Relaxed structures: CsRbSn2Br6

Biaxial strain was applied to CsRbSn2Br6 in the (100) plane. Positive strain is tensile. The atoms and the rest of the lattice relaxed, so that the only stress is the imposed one.

CsRbSn2Br6 (P4/mmm), unstable to distortion according to a learned potential, relaxed in r2SCAN (VASP):
{"group": "P4/mmm", "cell": {"a": 5.83, "c": 23.325}, "sites": [["Br", "2e", 0, 0.5, 0.5], ["Br", "2f", 0, 0.5, 0], ["Br", "2h", 0.5, 0.5, 0.1247], ["Br", "2h", 0.5, 0.5, 0.3747], ["Br", "4i", 0, 0.5, 0.2457], ["Cs", "2g", 0, 0, 0.3747], ["Rb", "2g", 0, 0, 0.1252], ["Sn", "1c", 0.5, 0.5, 0], ["Sn", "1d", 0.5, 0.5, 0.5], ["Sn", "2h", 0.5, 0.5, 0.2485]]}

CsRbSn2Br6 (P4/mmm), +1% biaxial strain in the (100) plane, relaxed in r2SCAN (VASP):
{"group": "Pmmm", "cell": {"a": 5.813, "b": 5.889, "c": 23.559}, "sites": [["Br", "1b", 0.5, 0, 0], ["Br", "1d", 0.5, 0, 0.5], ["Br", "1e", 0, 0.5, 0], ["Br", "1g", 0, 0.5, 0.5], ["Br", "2r", 0, 0.5, 0.2453], ["Br", "2s", 0.5, 0, 0.2456], ["Br", "2t", 0.5, 0.5, 0.1247], ["Br", "2t", 0.5, 0.5, 0.3747], ["Cs", "2q", 0, 0, 0.375], ["Rb", "2q", 0, 0, 0.1258], ["Sn", "1f", 0.5, 0.5, 0], ["Sn", "1h", 0.5, 0.5, 0.5], ["Sn", "2t", 0.5, 0.5, 0.2483]]}

CsRbSn2Br6 (P4/mmm), +1% biaxial strain in the (100) plane, relaxed in PBE (VASP):
{"group": "Pmmm", "cell": {"a": 5.876, "b": 5.955, "c": 23.825}, "sites": [["Br", "1b", 0.5, 0, 0], ["Br", "1d", 0.5, 0, 0.5], ["Br", "1e", 0, 0.5, 0], ["Br", "1g", 0, 0.5, 0.5], ["Br", "2r", 0, 0.5, 0.2452], ["Br", "2s", 0.5, 0, 0.2455], ["Br", "2t", 0.5, 0.5, 0.1246], ["Br", "2t", 0.5, 0.5, 0.3747], ["Cs", "2q", 0, 0, 0.3751], ["Rb", "2q", 0, 0, 0.1257], ["Sn", "1f", 0.5, 0.5, 0], ["Sn", "1h", 0.5, 0.5, 0.5], ["Sn", "2t", 0.5, 0.5, 0.2482]]}

CsRbSn2Br6 (P4/mmm), +2% biaxial strain in the (100) plane, relaxed in r2SCAN (VASP):
{"group": "Pmmm", "cell": {"a": 5.797, "b": 5.947, "c": 23.792}, "sites": [["Br", "1b", 0.5, 0, 0], ["Br", "1d", 0.5, 0, 0.5], ["Br", "1e", 0, 0.5, 0], ["Br", "1g", 0, 0.5, 0.5], ["Br", "2r", 0, 0.5, 0.2446], ["Br", "2s", 0.5, 0, 0.2454], ["Br", "2t", 0.5, 0.5, 0.1247], ["Br", "2t", 0.5, 0.5, 0.3748], ["Cs", "2q", 0, 0, 0.3756], ["Rb", "2q", 0, 0, 0.1264], ["Sn", "1f", 0.5, 0.5, 0], ["Sn", "1h", 0.5, 0.5, 0.5], ["Sn", "2t", 0.5, 0.5, 0.2479]]}

CsRbSn2Br6 (P4/mmm), +2% biaxial strain in the (100) plane, relaxed in PBE (VASP):
{"group": "Pmmm", "cell": {"a": 5.858, "b": 6.014, "c": 24.061}, "sites": [["Br", "1b", 0.5, 0, 0], ["Br", "1d", 0.5, 0, 0.5], ["Br", "1e", 0, 0.5, 0], ["Br", "1g", 0, 0.5, 0.5], ["Br", "2r", 0, 0.5, 0.2449], ["Br", "2s", 0.5, 0, 0.2453], ["Br", "2t", 0.5, 0.5, 0.1247], ["Br", "2t", 0.5, 0.5, 0.3747], ["Cs", "2q", 0, 0, 0.3755], ["Rb", "2q", 0, 0, 0.1262], ["Sn", "1f", 0.5, 0.5, 0], ["Sn", "1h", 0.5, 0.5, 0.5], ["Sn", "2t", 0.5, 0.5, 0.2479]]}

CsRbSn2Br6 (P4/mmm), +3% biaxial strain in the (100) plane, relaxed in r2SCAN (VASP):
{"group": "Pmmm", "cell": {"a": 5.784, "b": 6.005, "c": 24.026}, "sites": [["Br", "1b", 0.5, 0, 0], ["Br", "1d", 0.5, 0, 0.5], ["Br", "1e", 0, 0.5, 0], ["Br", "1g", 0, 0.5, 0.5], ["Br", "2r", 0, 0.5, 0.2432], ["Br", "2s", 0.5, 0, 0.2447], ["Br", "2t", 0.5, 0.5, 0.1249], ["Br", "2t", 0.5, 0.5, 0.375], ["Cs", "2q", 0, 0, 0.3766], ["Rb", "2q", 0, 0, 0.1276], ["Sn", "1f", 0.5, 0.5, 0], ["Sn", "1h", 0.5, 0.5, 0.5], ["Sn", "2t", 0.5, 0.5, 0.2473]]}

CsRbSn2Br6 (P4/mmm), +3% biaxial strain in the (100) plane, relaxed in PBE (VASP):
{"group": "Pmmm", "cell": {"a": 5.84, "b": 6.073, "c": 24.296}, "sites": [["Br", "1b", 0.5, 0, 0], ["Br", "1d", 0.5, 0, 0.5], ["Br", "1e", 0, 0.5, 0], ["Br", "1g", 0, 0.5, 0.5], ["Br", "2r", 0, 0.5, 0.2445], ["Br", "2s", 0.5, 0, 0.245], ["Br", "2t", 0.5, 0.5, 0.1248], ["Br", "2t", 0.5, 0.5, 0.3748], ["Cs", "2q", 0, 0, 0.3759], ["Rb", "2q", 0, 0, 0.1267], ["Sn", "1f", 0.5, 0.5, 0], ["Sn", "1h", 0.5, 0.5, 0.5], ["Sn", "2t", 0.5, 0.5, 0.2476]]}

CsRbSn2Br6 (P4/mmm), +3% biaxial strain in the (100) plane, other dimensions held, relaxed in r2SCAN (VASP):
{"group": "Pmmm", "cell": {"a": 5.83, "b": 6.005, "c": 24.026}, "sites": [["Br", "1b", 0.5, 0, 0], ["Br", "1d", 0.5, 0, 0.5], ["Br", "1e", 0, 0.5, 0], ["Br", "1g", 0, 0.5, 0.5], ["Br", "2r", 0, 0.5, 0.2435], ["Br", "2s", 0.5, 0, 0.2443], ["Br", "2t", 0.5, 0.5, 0.125], ["Br", "2t", 0.5, 0.5, 0.375], ["Cs", "2q", 0, 0, 0.3772], ["Rb", "2q", 0, 0, 0.1287], ["Sn", "1f", 0.5, 0.5, 0], ["Sn", "1h", 0.5, 0.5, 0.5], ["Sn", "2t", 0.5, 0.5, 0.247]]}

CsRbSn2Br6 (P4/mmm), +3% biaxial strain in the (100) plane, other dimensions held, relaxed in PBE (VASP):
{"group": "Pmmm", "cell": {"a": 5.896, "b": 6.073, "c": 24.296}, "sites": [["Br", "1b", 0.5, 0, 0], ["Br", "1d", 0.5, 0, 0.5], ["Br", "1e", 0, 0.5, 0], ["Br", "1g", 0, 0.5, 0.5], ["Br", "2r", 0, 0.5, 0.2437], ["Br", "2s", 0.5, 0, 0.2442], ["Br", "2t", 0.5, 0.5, 0.125], ["Br", "2t", 0.5, 0.5, 0.3751], ["Cs", "2q", 0, 0, 0.3775], ["Rb", "2q", 0, 0, 0.1291], ["Sn", "1f", 0.5, 0.5, 0], ["Sn", "1h", 0.5, 0.5, 0.5], ["Sn", "2t", 0.5, 0.5, 0.247]]}
